BaBeTe2 (R-3m)

BaBeTe2 was derived from PbZnS2 (R-3m; itself made from PbTe by substitution) by replacing S by Te, then replacing Zn by Hg, then replacing Pb by Ba, then replacing Hg by Be.

We optimised the atoms and lattice with plane-wave PBEsol in VASP, keeping the symmetry. We then ran the hybrid HSE06@PBE (GPAW) and GLLB-SC (GPAW) on the result. For comparison we relaxed it with the machine-learned potential MACE-MPA-0.

Computing times, on virtual CPUs of a shared server
Method | k-points | One run
PBEsol (VASP) | 7×7×7 | not given
GLLB-SC (GPAW) | 7×7×7 | 98 s on 2 CPUs
HSE06@PBE (GPAW) | 4×4×4 | 2.2 min on 2 CPUs
MACE-MPA-0 | n/a | under 1 s on 1 CPU
One run is the wall time to compute the 4-atom cell from scratch, at fixed geometry with those k-points, plus any analysis of its bands, orbitals and charges, which differs between methods.

A machine-learned potential finds that this structure, once disturbed, distorts and gains at least 295 meV per atom. Spin-orbit coupling is left out of the properties listed below, though the crystal holds Te.

data_BaBeTe2
_symmetry_space_group_name_H-M 'R-3m'
_symmetry_Int_Tables_number 166
_cell_length_a 4.265
_cell_length_b 4.265
_cell_length_c 22.303
_cell_angle_alpha 90
_cell_angle_beta 90
_cell_angle_gamma 120
loop_
_atom_site_label
_atom_site_fract_x
_atom_site_fract_y
_atom_site_fract_z
Te1 0 0 0.2277
Be1 0 0 0.5
Ba1 0 0 0

Ba has 6 Te at 3.41 Å; Be has 6 Te at 2.81 Å.

At 0 K, PBEsol finds it unstable against strain.

Property | Method and value
Band gap (eV) | PBEsol gives 0.48, HSE06@PBE gives 1.22, GLLB-SC gives 1.56
Formation energy (eV/atom) | PBEsol gives −0.595, MACE-MPA-0 gives −0.590
Volume per atom (Å³) | PBEsol gives 29.28, MACE-MPA-0 gives 29.70
Harmonic-mean electron mass (m_e) | PBEsol gives 0.368, GLLB-SC gives 0.393
Harmonic-mean hole mass (m_e) | PBEsol gives 0.18, GLLB-SC gives 0.26
Highest TO phonon at Γ (cm⁻¹) | PBEsol gives 243, MACE-MPA-0 gives 204

In PBEsol the gap is indirect; the valence edge is mainly Te p; the conduction edge is mainly Ba d.